Relaxed structures from a DFT study of W on Zn's site in ZnSe (F-43m)

They can include metastable forms and reference structures, such as a clean host or a free molecule. Learned potentials proposed many of the starting structures, and made any amorphous part.

A periodic cell (Se27WZn26, charge +4), relaxed in r2SCAN:
54
Lattice="-8.4998 0 8.4998 0 8.4998 8.4998 -8.4998 8.4998 0" pbc="T T T"
Zn -5.567 5.569 0.127
Zn -2.993 2.994 0.164
Zn -5.66 2.846 2.842
Zn -2.846 5.658 2.848
Zn -2.944 0.141 2.947
Zn -8.371 5.564 2.939
Zn -0.151 2.98 2.979
Zn -5.534 8.361 2.965
Se -4.247 4.234 4.253
Se -7.087 7.086 4.276
Se -9.897 9.898 4.279
Zn -5.543 0.143 5.545
Zn -8.344 2.985 5.516
Zn -2.979 8.355 5.521
Zn -0.129 5.568 5.565
Zn -2.838 2.845 5.662
Zn -11.306 5.707 5.694
Zn -5.653 5.656 5.653
Zn -8.493 8.496 5.714
Zn -5.707 11.313 5.702
Se -7.094 4.268 7.097
Se -9.912 7.085 7.09
Se -4.275 7.088 7.09
Se -12.72 9.898 7.101
Se -7.088 9.907 7.089
Se -9.902 12.719 7.097
Zn -5.522 2.978 8.349
Zn -2.935 5.568 8.369
Zn -8.499 5.719 8.498
Zn -11.287 8.497 8.508
Zn -5.715 8.498 8.494
Zn -8.499 11.29 8.501
W -8.489 16.956 8.499
Se -15.669 9.828 9.824
Se -9.902 4.271 9.906
Se -12.724 7.084 9.912
Se -7.088 7.085 9.912
Se -9.911 9.908 9.912
Se -4.277 9.897 9.903
Se -7.092 12.718 9.907
Se -12.741 12.756 9.945
Se -9.875 15.634 9.872
Zn -5.694 5.705 11.304
Zn -8.506 8.499 11.285
Zn -11.3 11.312 11.294
Se -9.909 7.089 12.726
Se -7.098 9.897 12.725
Se -12.752 9.964 12.749
Se -9.951 12.752 12.744
Se -12.745 15.56 12.746
Se -15.554 12.757 12.758
Se -12.758 12.756 15.55
Se -15.62 15.637 15.625
Se -9.812 9.818 15.694

A periodic cell (Se27WZn26, charge +2, atomic moments summing to 1.8 μB), relaxed in r2SCAN:
54
Lattice="-8.4998 0 8.4998 0 8.4998 8.4998 -8.4998 8.4998 0" pbc="T T T"
Zn -2.889 2.897 0.082
Zn -5.603 5.611 0.07
Zn -5.663 2.847 2.839
Zn -2.842 5.668 2.843
Zn -2.893 0.082 2.893
Zn -0.079 2.898 2.889
Zn -8.432 5.61 2.898
Zn -5.609 8.443 2.89
Se -4.249 4.246 4.251
Se -7.084 7.088 4.263
Se -9.909 9.91 4.269
Zn -5.606 0.083 5.606
Zn -8.421 2.896 5.611
Zn -0.069 5.612 5.603
Zn -2.89 8.441 5.61
Zn -2.836 2.847 5.661
Zn -11.319 5.687 5.68
Zn -5.659 5.668 5.657
Zn -8.498 8.504 5.692
Zn -5.683 11.327 5.683
Se -7.087 4.269 7.087
Se -9.916 7.083 7.084
Se -4.265 7.088 7.084
Se -12.729 9.91 7.089
Se -7.084 9.914 7.085
Se -9.909 12.734 7.089
Zn -5.611 2.897 8.418
Zn -2.896 5.612 8.428
Zn -8.5 5.702 8.499
Zn -11.308 8.505 8.501
Zn -5.693 8.504 8.498
Zn -8.5 11.315 8.5
W -8.494 16.957 8.505
Se -9.911 4.27 9.914
Se -12.734 7.087 9.916
Se -7.083 7.083 9.917
Se -15.6 9.909 9.896
Se -9.914 9.914 9.915
Se -4.269 9.911 9.912
Se -12.753 12.742 9.929
Se -7.087 12.734 9.913
Se -9.931 15.57 9.929
Zn -5.68 5.687 11.318
Zn -8.501 8.505 11.307
Zn -11.318 11.326 11.316
Se -9.913 7.088 12.737
Se -7.089 9.91 12.733
Se -15.568 12.742 12.746
Se -12.748 9.939 12.752
Se -9.932 12.741 12.756
Se -12.748 15.572 12.75
Se -9.891 9.901 15.611
Se -12.743 12.741 15.571
Se -15.567 15.571 15.57

A periodic cell (Se27WZn26), relaxed in r2SCAN:
54
Lattice="-8.4998 0 8.4998 0 8.4998 8.4998 -8.4998 8.4998 0" pbc="T T T"
Zn -2.852 2.857 0.007
Zn -5.653 5.654 0.012
Zn -5.661 2.832 2.837
Zn -0.004 2.855 2.849
Zn -8.488 5.652 2.848
Zn -2.833 5.667 2.833
Zn -5.643 8.491 2.855
Se -9.914 9.912 4.248
Se -4.25 4.247 4.253
Se -7.079 7.08 4.254
Zn -8.492 2.854 5.649
Zn -2.856 8.491 5.644
Zn -2.836 2.833 5.662
Zn -11.331 5.681 5.668
Zn -5.667 5.67 5.668
Zn -0.01 5.657 5.656
Zn -14.16 8.498 5.661
Zn -8.501 8.507 5.665
Zn -5.675 11.341 5.673
Se -7.081 4.249 7.083
Se -9.915 7.084 7.086
Se -4.253 7.081 7.082
Se -12.75 9.915 7.083
Se -7.083 9.913 7.085
Se -9.919 12.738 7.082
Zn -5.654 2.849 8.496
Zn -8.499 5.673 8.498
Zn -2.842 5.659 8.493
Zn -11.336 8.509 8.498
Zn -5.665 8.508 8.501
Zn -8.499 11.341 8.5
Se -9.915 4.251 9.917
Se -12.743 7.08 9.92
Se -7.085 7.084 9.917
Se -15.571 9.922 9.933
Se -9.915 9.913 9.916
Se -4.247 9.912 9.917
Se -7.077 12.737 9.923
Se -12.747 12.751 9.919
Se -9.914 15.568 9.924
Zn -5.668 5.68 11.329
Zn -8.499 8.509 11.336
Zn -11.327 11.34 11.323
Zn -11.34 16.996 11.342
Se -9.918 7.08 12.745
Se -9.926 12.749 12.749
Se -12.749 9.94 12.751
Se -7.08 9.915 12.751
Se -15.576 12.755 12.753
Se -12.751 15.584 12.753
Se -9.934 9.93 15.569
Se -12.751 12.753 15.574
Se -15.575 15.562 15.581
W -16.993 16.993 16.992

A periodic cell (Se27WZn26, atomic moments summing to 1.6 μB), relaxed in r2SCAN:
54
Lattice="-8.4998 0 8.4998 0 8.4998 8.4998 -8.4998 8.4998 0" pbc="T T T"
Zn -5.662 2.827 2.835
Zn -2.831 5.642 2.819
Zn -8.486 5.67 2.836
Zn -5.605 8.444 2.903
Zn -8.506 11.351 2.872
Se -4.248 4.236 4.253
Se -7.077 7.059 4.277
Se -9.912 9.908 4.256
Zn -8.482 2.867 5.614
Zn -2.903 8.437 5.592
Zn -5.666 5.642 5.685
Zn -11.333 5.686 5.669
Zn -0.006 5.671 5.667
Zn -8.495 8.505 5.671
Zn -11.333 11.33 5.668
Zn -5.67 11.339 5.673
Se -7.087 4.22 7.099
Se -9.912 7.082 7.091
Se -4.254 7.062 7.092
Se -12.75 9.907 7.081
Se -7.08 9.913 7.088
Se -9.912 12.741 7.08
W -8.523 0.188 8.474
Zn -8.5 5.668 8.499
Zn -11.337 8.506 8.502
Zn -5.663 8.506 8.5
Zn -14.131 11.339 8.511
Zn -8.498 11.343 8.501
Zn -2.884 11.352 8.5
Zn -11.307 14.173 8.505
Zn -5.684 14.171 8.505
Se -9.909 4.22 9.905
Se -12.738 7.063 9.916
Se -7.087 7.082 9.913
Se -9.915 9.914 9.915
Se -4.243 9.902 9.925
Se -7.08 12.738 9.926
Se -12.737 12.761 9.925
Se -9.863 15.609 9.887
Se -15.487 9.901 10.026
Zn -5.665 5.684 11.329
Zn -8.502 8.508 11.329
Zn -11.327 11.338 11.329
Zn -11.312 16.972 11.33
Se -9.916 7.06 12.729
Se -12.751 9.941 12.749
Se -7.079 9.906 12.749
Se -9.929 12.767 12.741
Se -15.57 12.762 12.756
Se -12.749 15.589 12.751
Zn -14.179 16.972 14.177
Se -10.044 9.948 15.442
Se -12.763 12.769 15.572
Se -15.623 15.606 15.624

A periodic cell (Se27WZn26, charge -2), relaxed in r2SCAN:
54
Lattice="-8.4998 0 8.4998 0 8.4998 8.4998 -8.4998 8.4998 0" pbc="T T T"
Se -4.257 4.228 4.245
Se -7.084 7.073 4.228
Se -9.918 9.897 4.241
Zn -8.465 2.853 5.614
Zn -2.876 8.355 5.622
Zn -8.493 8.486 5.646
Zn -5.696 5.66 5.656
Zn -11.338 11.315 5.662
Se -7.068 4.219 7.094
Se -4.261 7.011 7.107
Se -9.915 7.067 7.087
Se -12.76 9.9 7.082
Se -7.076 9.892 7.087
Se -9.92 12.721 7.084
Zn -8.504 5.64 8.496
Zn -11.357 8.486 8.507
Zn -5.65 8.487 8.501
Zn -8.489 11.335 8.511
Zn -2.885 11.352 8.523
Zn -14.175 11.284 8.561
Zn -11.274 14.172 8.566
Se -9.802 15.672 9.793
Se -9.909 4.22 9.929
Se -12.774 7.072 9.915
Se -7.079 7.054 9.92
Se -15.648 9.844 9.866
Se -9.915 9.892 9.922
Se -4.239 9.879 9.934
Se -12.735 12.727 9.931
Se -7.076 12.734 9.925
Zn -11.348 5.659 11.302
Zn -8.499 8.488 11.348
Zn -14.181 8.56 11.32
Zn -16.946 11.292 11.332
Zn -5.675 11.301 11.323
Zn -8.548 14.204 11.277
Zn -11.267 16.902 11.293
Zn -11.324 11.32 11.371
Zn -14.145 14.152 11.352
Se -9.894 7.011 12.733
Se -9.918 12.766 12.734
Se -12.734 9.903 12.764
Se -7.063 9.877 12.757
Se -15.564 12.731 12.766
Se -12.747 15.591 12.758
Zn -14.128 11.32 14.175
Zn -11.341 14.146 14.161
Zn -16.941 14.17 14.223
Zn -14.212 16.904 14.238
Se -10.166 10.073 15.325
Se -12.771 12.769 15.585
Se -15.717 15.671 15.696
W -8.732 8.775 16.766
Zn -14.231 14.208 16.95

A periodic cell (Se27WZn26, charge -2, atomic moments summing to 1.3 μB), relaxed in r2SCAN:
54
Lattice="-8.4998 0 8.4998 0 8.4998 8.4998 -8.4998 8.4998 0" pbc="T T T"
Zn -8.47 11.32 2.848
Zn -5.63 8.469 2.873
Se -9.921 9.901 4.246
Se -4.248 4.24 4.252
Se -7.088 7.053 4.254
Zn -2.881 8.466 5.615
Zn -5.676 5.659 5.685
Zn -8.495 8.5 5.653
Zn -11.333 11.319 5.669
Se -7.082 4.218 7.092
Se -9.913 7.076 7.087
Se -4.243 7.055 7.092
Se -12.759 9.901 7.08
Se -7.076 9.91 7.083
Se -9.92 12.737 7.08
W -8.514 0.251 8.487
Zn -8.498 5.65 8.501
Zn -11.349 8.501 8.503
Zn -5.646 8.499 8.498
Zn -14.156 11.317 8.537
Zn -8.498 11.35 8.5
Zn -11.28 14.186 8.552
Se -9.818 15.655 9.83
Se -9.909 4.219 9.915
Se -12.749 7.056 9.91
Se -7.082 7.078 9.916
Se -9.917 9.91 9.921
Se -4.237 9.902 9.923
Se -7.076 12.739 9.922
Se -12.741 12.759 9.918
Se -15.491 9.925 10.017
Zn -11.319 5.659 11.319
Zn -8.503 8.499 11.35
Zn -5.665 11.318 11.331
Zn -11.337 11.352 11.337
Zn -14.157 14.165 11.339
Zn -8.544 14.186 11.289
Zn -11.288 16.93 11.293
Se -12.756 9.95 12.743
Se -9.924 12.761 12.745
Se -9.908 7.053 12.751
Se -7.074 9.901 12.757
Se -15.575 12.759 12.755
Se -12.749 15.599 12.751
Zn -8.513 11.33 14.149
Zn -14.162 11.353 14.163
Zn -16.95 14.181 14.213
Zn -11.342 14.166 14.16
Zn -14.21 16.929 14.211
Se -10.032 9.953 15.459
Se -12.758 12.763 15.581
Se -15.679 15.654 15.674
Zn -11.344 11.328 16.978
Zn -14.216 14.192 16.953

A periodic cell (Se27WZn26, charge -1, atomic moments summing to 0.7 μB), relaxed in r2SCAN:
54
Lattice="-8.4998 0 8.4998 0 8.4998 8.4998 -8.4998 8.4998 0" pbc="T T T"
Zn -8.482 11.322 2.843
Zn -5.639 8.482 2.864
Se -4.258 4.234 4.242
Se -7.088 7.06 4.246
Se -9.927 9.899 4.239
Zn -8.505 8.497 5.648
Zn -2.886 8.454 5.612
Zn -2.844 2.817 5.659
Zn -5.683 5.654 5.666
Se -7.09 4.219 7.079
Se -9.921 7.073 7.081
Se -4.259 7.054 7.082
Se -12.766 9.899 7.074
Se -7.089 9.904 7.079
Se -9.928 12.73 7.071
W -8.553 0.14 8.453
Zn -8.508 5.648 8.491
Zn -11.355 8.497 8.496
Zn -5.663 8.496 8.492
Zn -14.161 11.32 8.522
Zn -8.505 11.342 8.495
Zn -2.874 11.338 8.476
Zn -11.315 14.17 8.52
Se -9.922 4.22 9.909
Se -12.759 7.06 9.911
Se -7.092 7.069 9.907
Se -9.923 9.903 9.91
Se -4.247 9.895 9.915
Se -12.752 12.747 9.915
Se -7.082 12.732 9.919
Se -9.857 15.595 9.862
Se -15.538 9.889 9.968
Zn -11.337 5.654 11.314
Zn -5.666 5.667 11.332
Zn -8.508 8.496 11.335
Zn -11.34 11.334 11.328
Zn -5.673 11.313 11.325
Zn -8.524 14.166 11.315
Zn -11.308 16.938 11.3
Se -9.92 7.054 12.737
Se -12.753 9.933 12.747
Se -7.084 9.894 12.749
Se -15.582 12.748 12.748
Se -9.941 12.752 12.737
Se -12.757 15.59 12.743
Zn -8.518 11.341 14.121
Zn -14.172 11.334 14.16
Zn -16.983 14.169 14.18
Zn -11.348 14.17 14.155
Zn -14.204 16.937 14.191
Se -10.029 9.95 15.463
Se -12.765 12.753 15.564
Se -15.647 15.598 15.64
Zn -14.194 14.169 16.973

A periodic cell (Se27WZn26, charge -1, atomic moments summing to 2.3 μB), relaxed in r2SCAN:
54
Lattice="-8.4998 0 8.4998 0 8.4998 8.4998 -8.4998 8.4998 0" pbc="T T T"
Zn -0.011 2.859 2.863
Zn -5.624 8.464 2.877
Se -7.086 7.053 4.248
Se -9.92 9.896 4.234
Se -4.25 4.232 4.25
Zn -8.492 2.856 5.638
Zn -2.869 8.47 5.628
Zn -5.669 5.661 5.675
Zn -8.496 8.501 5.651
Zn -11.341 11.301 5.659
Zn -8.487 14.161 5.704
Se -7.082 4.237 7.09
Se -9.917 7.082 7.084
Se -4.24 7.055 7.09
Se -12.768 9.896 7.076
Se -7.075 9.902 7.08
Se -9.923 12.712 7.074
W -8.485 0.285 8.514
Zn -8.5 5.671 8.499
Zn -11.353 8.501 8.501
Zn -5.647 8.5 8.497
Zn -14.139 11.35 8.499
Zn -8.499 11.331 8.499
Zn -2.859 11.348 8.497
Zn -11.284 14.162 8.52
Zn -5.716 14.163 8.475
Se -9.824 15.598 9.831
Se -9.916 4.239 9.911
Se -12.758 7.054 9.909
Se -7.082 7.083 9.917
Se -9.922 9.902 9.92
Se -4.232 9.897 9.925
Se -7.076 12.716 9.925
Se -12.734 12.767 9.923
Se -15.448 10.007 10.065
Zn -11.332 5.662 11.323
Zn -8.504 8.502 11.348
Zn -11.336 11.344 11.335
Zn -5.661 11.303 11.339
Zn -14.158 14.174 11.338
Zn -8.517 14.161 11.294
Zn -11.278 16.919 11.281
Se -9.926 12.766 12.739
Se -12.749 15.6 12.75
Se -9.913 7.054 12.752
Se -12.747 9.935 12.752
Se -7.077 9.896 12.766
Se -15.574 12.769 12.762
Zn -14.164 11.345 14.163
Zn -11.342 14.173 14.158
Zn -14.223 16.918 14.216
Se -10.035 9.998 15.453
Se -12.762 12.767 15.575
Se -15.678 15.597 15.666

A periodic cell (Se27WZn26, charge +1, atomic moments summing to 0.9 μB), relaxed in r2SCAN:
54
Lattice="-8.4998 0 8.4998 0 8.4998 8.4998 -8.4998 8.4998 0" pbc="T T T"
Zn -2.863 2.874 0.035
Zn -5.627 5.633 0.035
Zn -5.666 2.844 2.839
Zn -2.841 5.673 2.834
Zn -2.861 0.041 2.86
Zn -0.049 2.884 2.871
Zn -8.459 5.639 2.869
Zn -5.634 8.476 2.868
Se -4.251 4.251 4.249
Se -7.085 7.089 4.256
Se -9.912 9.916 4.256
Zn -5.641 0.04 5.632
Zn -8.458 2.885 5.621
Zn -0.047 5.642 5.626
Zn -2.874 8.473 5.626
Zn -2.84 2.843 5.659
Zn -11.328 5.692 5.671
Zn -5.667 5.671 5.659
Zn -8.501 8.512 5.677
Zn -5.679 11.338 5.677
Se -7.091 4.264 7.082
Se -9.918 7.091 7.082
Se -4.265 7.088 7.078
Se -12.747 9.918 7.081
Se -7.084 9.918 7.084
Se -9.916 12.741 7.08
Zn -5.647 2.872 8.461
Zn -2.875 5.638 8.458
Zn -8.502 5.696 8.497
Zn -11.329 8.514 8.495
Zn -5.676 8.513 8.5
Zn -8.501 11.333 8.497
W -8.501 16.978 8.498
Se -9.913 4.266 9.913
Se -12.742 7.089 9.917
Se -7.084 7.09 9.914
Se -15.584 9.922 9.914
Se -9.918 9.918 9.911
Se -4.259 9.919 9.916
Se -7.085 12.741 9.917
Se -12.758 12.751 9.919
Se -9.944 15.567 9.914
Zn -5.675 5.689 11.321
Zn -8.502 8.512 11.316
Zn -11.33 11.337 11.31
Se -9.917 7.09 12.737
Se -12.751 9.944 12.748
Se -7.09 9.916 12.741
Se -15.574 12.755 12.749
Se -9.935 12.752 12.743
Se -12.75 15.585 12.746
Se -9.921 9.924 15.579
Se -12.743 12.748 15.569
Se -15.558 15.566 15.583

A periodic cell (Se27WZn26, charge +1, atomic moments summing to 2.5 μB), relaxed in r2SCAN:
54
Lattice="-8.4998 0 8.4998 0 8.4998 8.4998 -8.4998 8.4998 0" pbc="T T T"
Zn -2.877 2.865 0.019
Zn -5.642 5.664 0.038
Zn -5.667 2.843 2.83
Zn -2.825 5.637 2.828
Zn -2.858 0.044 2.86
Zn -8.461 5.663 2.861
Zn -5.592 8.434 2.91
Zn -8.517 11.353 2.872
Se -4.248 4.235 4.252
Se -7.074 7.069 4.279
Se -9.91 9.91 4.265
Zn -5.641 0.045 5.64
Zn -8.476 2.868 5.618
Zn -0.03 5.666 5.646
Zn -2.912 8.432 5.585
Zn -2.831 2.844 5.671
Zn -5.67 5.637 5.677
Zn -11.326 5.682 5.673
Zn -8.496 8.502 5.683
Zn -5.676 11.335 5.677
Se -7.092 4.221 7.099
Se -9.913 7.077 7.088
Se -4.268 7.071 7.082
Se -12.738 9.91 7.091
Se -7.084 9.917 7.088
Se -9.91 12.753 7.088
W -8.517 0.099 8.484
Zn -8.5 5.674 8.499
Zn -2.85 5.667 8.47
Zn -11.319 8.502 8.504
Zn -5.681 8.504 8.496
Zn -14.132 11.35 8.486
Zn -8.499 11.338 8.501
Se -9.901 4.22 9.906
Se -12.723 7.069 9.925
Se -7.085 7.078 9.913
Se -9.913 9.917 9.914
Se -4.258 9.91 9.911
Se -12.742 12.756 9.921
Se -7.083 12.752 9.916
Se -9.893 15.604 9.912
Se -15.507 9.867 9.996
Zn -5.674 5.681 11.325
Zn -8.504 8.504 11.315
Zn -11.323 11.335 11.322
Se -9.917 7.07 12.727
Se -12.75 9.941 12.749
Se -7.087 9.91 12.738
Se -9.925 12.76 12.741
Se -12.749 15.584 12.75
Se -15.575 12.756 12.758
Se -10.011 9.905 15.483
Se -12.758 12.76 15.576
Se -15.589 15.605 15.604

A periodic cell (Se27WZn26, charge +3, atomic moments summing to 0.9 μB), relaxed in r2SCAN:
54
Lattice="-8.4998 0 8.4998 0 8.4998 8.4998 -8.4998 8.4998 0" pbc="T T T"
Zn -2.91 2.919 0.107
Zn -5.593 5.6 0.09
Zn -5.667 2.854 2.844
Zn -2.848 5.668 2.843
Zn -2.907 0.11 2.906
Zn -8.4 5.592 2.912
Zn -5.59 8.414 2.91
Zn -0.132 2.97 2.96
Se -4.247 4.246 4.248
Se -7.09 7.093 4.268
Se -9.898 9.905 4.277
Zn -8.384 2.954 5.549
Zn -5.589 0.11 5.583
Zn -0.102 5.601 5.587
Zn -5.656 5.665 5.647
Zn -2.92 8.411 5.577
Zn -2.831 2.853 5.652
Zn -11.32 5.703 5.688
Zn -8.493 8.501 5.706
Zn -5.686 11.319 5.698
Se -7.095 4.28 7.085
Se -9.914 7.089 7.085
Se -4.276 7.091 7.082
Se -12.722 9.911 7.087
Se -7.084 9.914 7.088
Se -9.904 12.727 7.09
Zn -5.596 2.916 8.388
Zn -2.908 5.601 8.4
Zn -8.499 5.715 8.497
Zn -11.301 8.504 8.499
Zn -5.699 8.505 8.495
Zn -8.5 11.302 8.498
W -8.494 16.949 8.506
Se -15.627 9.86 9.836
Se -9.906 4.283 9.907
Se -12.728 7.093 9.911
Se -7.084 7.09 9.91
Se -9.915 9.915 9.908
Se -4.278 9.912 9.91
Se -7.093 12.727 9.906
Se -12.758 12.75 9.922
Se -9.938 15.619 9.869
Zn -5.681 5.702 11.303
Zn -8.505 8.503 11.289
Zn -11.321 11.32 11.291
Se -9.911 7.095 12.724
Se -7.1 9.907 12.72
Se -12.752 9.956 12.745
Se -9.957 12.757 12.736
Se -12.747 15.577 12.744
Se -15.549 12.763 12.761
Se -12.742 12.748 15.566
Se -15.563 15.616 15.62
Se -9.869 9.85 15.665

A periodic cell (Se64WZn63, charge +2, atomic moments summing to 1.7 μB), relaxed in r2SCAN:
128
Lattice="-11.333 0 11.333 0 11.333 11.333 -11.333 11.333 0" pbc="T T T"
Zn -5.666 5.669 0.014
Zn -2.895 2.901 0.074
Zn -8.436 8.441 0.069
Zn -5.682 2.851 2.847
Zn -8.488 5.658 2.845
Zn -2.848 5.688 2.848
Zn -5.654 8.491 2.846
Zn -2.899 0.077 2.898
Zn -0.074 2.902 2.895
Zn -11.266 8.441 2.897
Zn -8.44 11.273 2.893
Se -4.25 4.252 4.25
Se -7.083 7.084 4.251
Se -9.917 9.921 4.266
Se -12.746 12.749 4.269
Zn -5.667 0.016 5.666
Zn -8.487 2.851 5.652
Zn -2.846 2.85 5.68
Zn -11.32 5.669 5.667
Zn -5.667 5.67 5.666
Zn -0.014 5.669 5.666
Zn -14.164 8.505 5.68
Zn -8.487 8.492 5.679
Zn -2.847 8.491 5.653
Zn -11.332 11.336 5.701
Zn -5.667 11.323 5.666
Zn -8.503 14.167 5.679
Se -7.083 4.252 7.083
Se -9.918 7.087 7.083
Se -4.25 7.083 7.083
Se -12.752 9.916 7.088
Se -7.085 9.919 7.085
Se -15.582 12.75 7.083
Se -9.914 12.753 7.089
Se -12.749 15.583 7.085
Zn -8.435 0.078 8.434
Zn -11.26 2.901 8.437
Zn -0.07 8.441 8.434
Zn -2.893 11.272 8.44
Zn -5.652 2.851 8.486
Zn -14.164 5.683 8.502
Zn -8.486 5.688 8.485
Zn -2.846 5.657 8.487
Zn -16.986 8.505 8.503
Zn -11.33 8.508 8.503
Zn -5.681 8.491 8.486
Zn -14.163 11.341 8.503
Zn -8.504 11.333 8.504
Zn -11.338 14.166 8.504
Zn -5.68 14.167 8.503
Zn -8.503 16.99 8.503
Se -9.918 4.273 9.917
Se -12.752 7.09 9.914
Se -7.083 7.086 9.918
Se -15.578 9.916 9.914
Se -9.916 9.918 9.917
Se -4.268 9.921 9.916
Se -18.397 12.749 9.919
Se -12.749 12.75 9.917
Se -7.089 12.753 9.914
Se -15.581 15.583 9.917
Se -9.914 15.579 9.915
Se -12.747 18.4 9.919
Zn -8.438 2.902 11.258
Zn -11.333 5.706 11.332
Zn -5.667 5.669 11.319
Zn -2.899 8.441 11.262
Zn -14.163 8.508 11.336
Zn -8.503 8.508 11.329
Zn -16.966 11.336 11.334
Zn -11.333 11.336 11.333
Zn -5.702 11.336 11.332
Zn -14.163 14.166 11.328
Zn -8.504 14.166 11.337
Zn -11.333 16.969 11.333
W -11.331 22.647 11.335
Se -12.748 4.273 12.748
Se -15.583 7.087 12.749
Se -18.399 9.921 12.749
Se -12.749 9.918 12.75
Se -21.273 12.736 12.724
Se -4.27 12.749 12.747
Se -9.916 12.75 12.75
Se -7.085 15.583 12.749
Se -9.919 18.401 12.747
Se -12.744 21.262 12.741
Se -9.914 7.09 12.752
Se -7.088 9.916 12.752
Se -15.578 12.753 12.752
Se -18.415 15.585 12.755
Se -12.752 15.579 12.752
Se -15.585 18.415 12.756
Zn -8.503 5.684 14.163
Zn -11.337 8.508 14.163
Zn -5.681 8.505 14.163
Zn -14.163 11.333 14.162
Zn -8.503 11.341 14.163
Zn -16.987 14.167 14.163
Zn -11.329 14.166 14.162
Zn -14.164 16.99 14.163
Se -12.748 7.086 15.583
Se -15.581 9.918 15.581
Se -9.914 9.916 15.578
Se -7.084 12.75 15.583
Se -18.415 12.758 15.584
Se -12.752 12.753 15.578
Se -21.243 15.585 15.584
Se -15.584 15.584 15.584
Se -9.917 15.583 15.581
Se -18.415 18.416 15.584
Se -12.757 18.414 15.585
Se -15.584 21.244 15.585
Zn -8.503 8.505 16.985
Zn -11.334 11.336 16.965
Zn -14.164 14.167 16.986
Zn -17 17.002 16.999
Se -12.749 9.922 18.399
Se -9.92 12.75 18.397
Se -15.584 12.758 18.415
Se -18.415 15.584 18.416
Se -12.756 15.585 18.415
Se -21.243 18.415 18.414
Se -15.584 18.416 18.415
Se -18.414 21.244 18.415
Se -15.583 15.584 21.244
Se -18.414 18.415 21.243
Se -12.723 12.732 21.277
Se -21.256 21.262 21.256

A periodic cell (Se64WZn63), relaxed in r2SCAN:
128
Lattice="-11.333 0 11.333 0 11.333 11.333 -11.333 11.333 0" pbc="T T T"
Zn -2.846 2.845 0.002
Zn -5.667 5.666 0.001
Zn -8.488 8.485 0.003
Zn -5.665 2.831 2.833
Zn -0.002 2.845 2.846
Zn -8.498 5.663 2.834
Zn -2.833 5.666 2.833
Zn -11.33 8.483 2.846
Zn -5.666 8.499 2.833
Zn -8.485 11.326 2.848
Se -4.249 4.246 4.25
Se -7.082 7.079 4.25
Se -9.916 9.912 4.253
Se -12.75 12.746 4.251
Zn -5.667 -0.001 5.667
Zn -8.499 2.831 5.668
Zn -2.833 2.831 5.665
Zn -11.332 5.666 5.667
Zn -5.666 5.665 5.667
Zn -0.001 5.667 5.667
Zn -14.167 8.501 5.67
Zn -8.499 8.498 5.667
Zn -2.833 8.499 5.666
Zn -11.334 11.334 5.666
Zn -5.667 11.332 5.666
Zn -8.501 14.168 5.67
Se -7.083 4.246 7.084
Se -9.916 7.08 7.084
Se -4.249 7.079 7.083
Se -12.749 9.915 7.084
Se -7.083 9.914 7.084
Se -15.583 12.746 7.082
Se -9.916 12.747 7.084
Se -12.749 15.579 7.082
Zn -11.33 2.844 8.488
Zn -5.668 2.831 8.499
Zn -14.167 5.671 8.5
Zn -8.499 5.666 8.5
Zn -2.834 5.664 8.499
Zn -16.997 8.501 8.5
Zn -11.333 8.5 8.499
Zn -5.667 8.499 8.499
Zn -0.003 8.485 8.488
Zn -14.167 11.334 8.499
Zn -8.5 11.334 8.5
Zn -2.848 11.326 8.485
Zn -11.334 14.166 8.499
Zn -5.671 14.168 8.5
Zn -8.501 16.997 8.5
Se -9.916 4.25 9.916
Se -12.749 7.082 9.917
Se -7.083 7.08 9.917
Se -15.582 9.915 9.917
Se -9.916 9.914 9.917
Se -4.252 9.912 9.917
Se -18.415 12.746 9.916
Se -12.749 12.747 9.916
Se -7.083 12.747 9.917
Se -15.583 15.579 9.916
Se -9.916 15.579 9.917
Se -12.75 18.409 9.916
Zn -8.488 2.843 11.331
Zn -11.334 5.667 11.333
Zn -5.667 5.666 11.332
Zn -14.167 8.501 11.333
Zn -8.5 8.5 11.333
Zn -2.844 8.485 11.332
Zn -17 11.334 11.332
Zn -11.333 11.334 11.333
Zn -5.666 11.334 11.333
Zn -14.167 14.166 11.332
Zn -8.5 14.166 11.333
Zn -11.333 16.998 11.333
W -11.331 22.66 11.331
Se -12.75 4.249 12.75
Se -15.582 7.08 12.75
Se -9.917 7.082 12.75
Se -18.413 9.912 12.75
Se -12.749 9.914 12.75
Se -7.083 9.915 12.749
Se -15.582 12.747 12.75
Se -12.749 15.579 12.75
Se -12.745 21.246 12.747
Se -21.249 12.745 12.751
Se -9.916 12.746 12.75
Se -4.25 12.746 12.751
Se -18.413 15.584 12.753
Se -7.082 15.578 12.75
Se -15.587 18.409 12.754
Se -9.915 18.408 12.751
Zn -8.5 5.671 14.166
Zn -11.333 8.5 14.166
Zn -5.67 8.501 14.166
Zn -14.166 11.334 14.166
Zn -8.499 11.333 14.167
Zn -16.996 14.168 14.165
Zn -11.333 14.166 14.166
Zn -14.166 16.996 14.165
Zn -14.176 22.662 14.177
Se -12.749 7.08 15.583
Se -15.582 9.914 15.583
Se -9.917 9.915 15.583
Se -12.749 12.747 15.583
Se -7.082 12.746 15.584
Se -18.413 12.755 15.586
Se -21.245 15.585 15.587
Se -15.584 15.582 15.584
Se -9.916 15.578 15.584
Se -18.416 18.414 15.583
Se -12.755 18.409 15.587
Se -15.587 21.244 15.588
Zn -8.5 8.501 16.996
Zn -11.333 11.334 17
Zn -14.166 14.168 16.995
Zn -17 17.002 16.999
Se -12.749 9.912 18.414
Se -9.915 12.745 18.415
Se -15.586 12.755 18.413
Se -18.416 15.582 18.416
Se -12.754 15.583 18.414
Se -21.245 18.41 18.412
Se -15.583 18.414 18.416
Se -18.413 21.245 18.413
Zn -19.824 22.663 19.824
Se -12.751 12.746 21.249
Se -15.586 15.584 21.245
Se -18.412 18.409 21.245
Se -21.253 21.245 21.254
